Relaxed structures: LaPt2Zn2

The amount of Ga in LaPt2Zn2 was varied, by putting it in place of one Zn atom in cells of 25 and 10 atoms. In each cell the atoms and the lattice relaxed.

LaPt2Zn2 (I4/mmm), relaxed in r2SCAN+D3(BJ)-ATM:
{"group": "I4/mmm", "cell": {"a": 4.023, "c": 11.874}, "sites": [["La", "2a", 0, 0, 0], ["Pt", "4e", 0, 0, 0.3855], ["Zn", "4d", 0, 0.5, 0.25]]}

LaPt2Zn2 (I4/mmm), relaxed in HSE06:
{"group": "I4/mmm", "cell": {"a": 4.026, "c": 12.088}, "sites": [["La", "2a", 0, 0, 0], ["Pt", "4e", 0, 0, 0.387], ["Zn", "4d", 0, 0.5, 0.25]]}

LaPt2Zn2 (I4/mmm), relaxed in HSEsol+SOC:
{"group": "I4/mmm", "cell": {"a": 3.99, "c": 11.9}, "sites": [["La", "2a", 0, 0, 0], ["Pt", "4e", 0, 0, 0.387], ["Zn", "4d", 0, 0.5, 0.25]]}

Ga substituting for Zn in LaPt2Zn2 (I4/mmm), 10% Ga, relaxed in r2SCAN:
{"group": "I-4", "cell": {"a": 9.075, "c": 11.817}, "sites": [["Ga", "2d", 0, 0.5, 0.75], ["La", "2b", 0, 0, 0.5], ["La", "8g", 0.1006, 0.7008, 0.0004], ["Pt", "4e", 0, 0, 0.115], ["Pt", "8g", 0.0988, 0.6964, 0.6177], ["Pt", "8g", 0.0995, 0.6993, 0.3866], ["Zn", "2c", 0, 0.5, 0.25], ["Zn", "8g", 0.1002, 0.2008, 0.2505], ["Zn", "8g", 0.1017, 0.1959, 0.7491]]}

Ga substituting for Zn in LaPt2Zn2 (I4/mmm), 10% Ga, relaxed in PBEsol:
{"group": "I-4", "cell": {"a": 8.947, "c": 11.855}, "sites": [["Ga", "2d", 0, 0.5, 0.75], ["La", "2b", 0, 0, 0.5], ["La", "8g", 0.1007, 0.7009, 0.001], ["Pt", "4e", 0, 0, 0.1133], ["Pt", "8g", 0.0987, 0.6963, 0.6157], ["Pt", "8g", 0.0995, 0.6993, 0.3883], ["Zn", "2c", 0, 0.5, 0.25], ["Zn", "8g", 0.1005, 0.2007, 0.2504], ["Zn", "8g", 0.1017, 0.1958, 0.7492]]}

Ga substituting for Zn in LaPt2Zn2 (I4/mmm), 10% Ga, relaxed in r2SCAN+D3(BJ)-ATM:
{"group": "I-4", "cell": {"a": 9.029, "c": 11.817}, "sites": [["Ga", "2d", 0, 0.5, 0.75], ["La", "2b", 0, 0, 0.5], ["La", "8g", 0.1006, 0.7008, 0.0006], ["Pt", "4e", 0, 0, 0.1148], ["Pt", "8g", 0.0988, 0.6964, 0.6174], ["Pt", "8g", 0.0995, 0.6993, 0.3868], ["Zn", "2c", 0, 0.5, 0.25], ["Zn", "8g", 0.1003, 0.2008, 0.2505], ["Zn", "8g", 0.1017, 0.1959, 0.7492]]}

Ga substituting for Zn in LaPt2Zn2 (I4/mmm), 10% Ga, relaxed in HSE06:
{"group": "I-4", "cell": {"a": 9.044, "c": 12.007}, "sites": [["Ga", "2d", 0, 0.5, 0.75], ["La", "2b", 0, 0, 0.5], ["La", "8g", 0.1008, 0.7009, 0.0021], ["Pt", "4e", 0, 0, 0.1135], ["Pt", "8g", 0.0971, 0.694, 0.6149], ["Pt", "8g", 0.1007, 0.7001, 0.3871], ["Zn", "2c", 0, 0.5, 0.25], ["Zn", "8g", 0.1009, 0.1973, 0.7497], ["Zn", "8g", 0.1013, 0.1993, 0.2513]]}

Ga substituting for Zn in LaPt2Zn2 (I4/mmm), 25% Ga, relaxed in r2SCAN (doubtful):
10
Lattice="4.0613 4.0613 0 -4.1083 4.1083 0 -2.0306 -2.0306 5.8524" pbc="T T T"
La -4.101 4.101 0
La -0.031 4.092 0
Pt 1.997 2.024 1.362
Pt -2.02 2.06 1.362
Zn -2.042 0.012 2.926
Ga -0.012 2.042 2.926
Zn -4.097 2.066 2.926
Zn -2.066 4.097 2.926
Pt 0.006 0.034 4.49
Pt -0.03 4.051 4.49

Ga substituting for Zn in LaPt2Zn2 (I4/mmm), 25% Ga, relaxed in PBEsol:
10
Lattice="4.0143 4.0143 0 -4.039 4.039 0 -2.0071 -2.0071 5.8737" pbc="T T T"
La -4.032 4.032 0
La -0.019 4.034 0
Pt -1.986 2.025 1.344
Pt 1.974 2.002 1.344
Zn -2.013 0.006 2.937
Zn -4.033 2.026 2.937
Ga -0.006 2.013 2.937
Zn -2.026 4.033 2.937
Pt 0.006 0.033 4.53
Pt -0.018 3.994 4.53

Ga substituting for Zn in LaPt2Zn2 (I4/mmm), 25% Ga, relaxed in r2SCAN+D3(BJ)-ATM:
10
Lattice="4.0458 4.0458 0 -4.0829 4.0829 0 -2.0229 -2.0229 5.8524" pbc="T T T"
La -4.076 4.076 0
La -0.026 4.072 0
Pt -2.009 2.047 1.359
Pt 1.99 2.017 1.359
Zn -2.032 0.009 2.926
Ga -0.009 2.032 2.926
Zn -4.074 2.051 2.926
Zn -2.051 4.074 2.926
Pt 0.006 0.033 4.494
Pt -0.024 4.032 4.494

Ga substituting for Zn in LaPt2Zn2 (I4/mmm), 25% Ga, relaxed in HSE06:
10
Lattice="4.0445 4.0445 0 -4.096 4.096 0 -2.0222 -2.0222 5.9392" pbc="T T T"
La -4.088 4.088 0
La -0.034 4.078 0
Pt 1.977 2.017 1.364
Pt -2.003 2.054 1.364
Zn -2.035 0.013 2.97
Ga -0.013 2.035 2.97
Zn -4.083 2.061 2.97
Zn -2.061 4.083 2.97
Pt 0.006 0.045 4.575
Pt -0.031 4.025 4.575

Ga substituting for Zn in LaPt2Zn2 (I4/mmm), 25% Ga, relaxed in HSEsol+SOC:
10
Lattice="4.0307 4.0307 0 -4.0567 4.0567 0 -2.0153 -2.0153 5.8269" pbc="T T T"
La -4.049 4.049 0
La -0.02 4.051 0
Pt -1.988 2.033 1.341
Pt 1.975 2.01 1.341
Zn -2.022 0.007 2.913
Zn -4.05 2.035 2.913
Ga -0.007 2.022 2.913
Zn -2.035 4.05 2.913
Pt 0.005 0.04 4.486
Pt -0.018 4.004 4.486
